Relaxed structures: WMo2

In WMo2, every Mo atom was replaced by Nb, Ru or Ta. Each began in the structure of WMo2, and the atoms and the lattice relaxed within its symmetry.

WNb2 (P-3m1), relaxed in PBE (VASP):
{"group": "P-3m1", "cell": {"a": 4.61, "c": 2.814}, "sites": [["Nb", "2d", "1/3", "2/3", 0.1659], ["W", "1b", 0, 0, 0.5]]}

WTa2 (P-3m1), relaxed in PBE (VASP):
{"group": "P-3m1", "cell": {"a": 4.607, "c": 2.849}, "sites": [["Ta", "2d", "1/3", "2/3", 0.1813], ["W", "1b", 0, 0, 0.5]]}

WRu2 (P-3m1), held on the lattice of WMo2, relaxed in PBE (VASP):
{"group": "P-3m1", "cell": {"a": 4.486, "c": 2.744}, "sites": [["Ru", "2d", "1/3", "2/3", 0.2474], ["W", "1b", 0, 0, 0.5]]}
